Trigonal LiFeMn2O6 from first principles

This crystal was derived from CuFeMn2O6 (R3; itself made from NiTiO3 by substitution) by replacing Cu by Li.

Structure relaxed by PBEsol in a DFT program. Also run on that structure: the hybrid HSE06. Relaxed separately: the machine-learned potential SevenNet-l3i5.

Computing times, on virtual CPUs of a shared Intel Xeon (Granite Rapids) server
Method | k-points | One run
PBEsol | 7×7×7 | 2.3 min on 2 CPUs
r2SCAN | 7×7×7 | 2.9 min on 2 CPUs
HSE06 | 4×4×4 | 4.4 min on 2 CPUs
SevenNet-l3i5 | n/a | 1.1 s on 1 CPU
One run is the wall time to compute the 10-atom cell from scratch, at fixed geometry with those k-points, plus any analysis of its bands, orbitals and charges, which differs between methods.

The formation energy's elemental references include antiferromagnetic fcc Mn. In PBEsol, the valence edge lies off the points of symmetry and was only roughly located, which at times puts the hole mass 10% or more off. Bulk LiFeMn2O6 was computed with one antiparallel order, which can lower its symmetry. At its relaxed geometry under PBEsol, the parallel order ends about 265 meV per magnetic atom higher, and no other order was tried.

The crystal is trigonal (R3). Its primitive cell in extended XYZ format, in Å:
10
Lattice="-2.4226 -1.3987 -4.5004 0 2.7974 -4.5004 2.4226 -1.3987 -4.5004" pbc="T T T"
O 1.685 -0.052 -7.789
O -0.888 -1.433 -7.789
O -0.797 1.485 -7.789
O -1.808 0.069 -5.687
O 0.963 1.531 -5.687
O 0.844 -1.6 -5.687
Mn 0 0 -2.111
Mn 0 0 -11.377
Fe 0 0 -8.659
Li 0 0 -4.933

Property | Method and value
Band gap (eV) | PBEsol gives 0.67, HSE06 gives 3.18
Formation energy (eV/atom) | PBEsol gives −1.745
Spin moment per atom (μB) | PBEsol gives 0.10, HSE06 gives 0.10
Volume per atom (Å³) | PBEsol gives 9.15, SevenNet-l3i5 gives 9.82
Bulk modulus (GPa) | SevenNet-l3i5 gives 130
Harmonic-mean hole mass (m_e) | PBEsol gives 2.28

In PBEsol the valence edge is mainly O p and Fe d; the conduction edge is mainly Fe d.

At 0 K, SevenNet-l3i5 finds no imaginary vibration in a supercell of 80 atoms.